Relaxed structures: Al6Ga2P7N

Shear strain was applied to Al6Ga2P7N between [001] and [010]. The strain is the decrease of the right angle between them, in hundredths of a radian. Indices refer to the conventional cell of the ordered crystal (Cm). Only the atoms relaxed in the strained cells.

Al6Ga2P7N (Cm), +1.5% shear strain between [001] and [010], relaxed in PBE (VASP) (doubtful: the result may have an error that comes from the set-up or the analysis):
16
Lattice="0.043 3.7881 6.5811 0.0138 3.7879 -6.5811 -6.1981 -0.0465 0" pbc="T T T"
P -5.347 3.741 -4.379
Al -2.994 3.77 -4.369
Ga -6.135 3.744 -2.176
P -2.307 3.77 -2.139
Al -3.021 1.624 -1.239
P -5.418 1.749 -1.15
Al -2.985 5.919 -1.242
P -5.385 5.732 -1.148
Al -6.128 1.849 1.087
P -2.295 1.891 1.068
Al -6.1 5.639 1.088
P -2.266 5.645 1.066
P -5.435 3.742 2.297
Ga -3.042 3.77 2.395
N -2.309 3.771 4.441
Al -0.357 3.786 4.4

Al6Ga2P7N (Cm), +3% shear strain between [001] and [010], relaxed in PBE (VASP) (doubtful: the result may have an error that comes from the set-up or the analysis):
16
Lattice="0.0714 3.7882 6.5811 0.0422 3.7878 -6.5811 -6.1981 -0.093 0" pbc="T T T"
P -5.319 3.694 -4.378
Al -2.966 3.752 -4.37
Ga -6.106 3.7 -2.174
P -2.278 3.753 -2.14
Al -3.011 1.608 -1.239
P -5.406 1.701 -1.15
Al -2.939 5.903 -1.244
P -5.339 5.685 -1.146
Al -6.114 1.805 1.088
P -2.281 1.872 1.068
Al -6.058 5.595 1.089
P -2.223 5.625 1.064
P -5.407 3.697 2.298
Ga -3.013 3.752 2.395
N -2.281 3.755 4.44
Al -0.329 3.783 4.4

Al6Ga2P7N (Cm), +4.5% shear strain between [001] and [010], relaxed in PBE (VASP) (doubtful: the result may have an error that comes from the set-up or the analysis):
16
Lattice="0.0998 3.7883 6.5811 0.0706 3.7877 -6.5811 -6.1981 -0.1395 0" pbc="T T T"
P -5.29 3.646 -4.376
Al -2.938 3.734 -4.371
Ga -6.078 3.656 -2.173
P -2.25 3.735 -2.142
Al -3.001 1.591 -1.238
Al -2.894 5.887 -1.247
P -5.394 1.654 -1.149
P -5.294 5.637 -1.144
Al -6.1 1.76 1.089
P -2.268 1.852 1.067
Al -6.016 5.551 1.09
P -2.18 5.605 1.061
P -5.378 3.651 2.299
Ga -2.985 3.733 2.394
N -2.253 3.739 4.439
Al -0.3 3.781 4.4
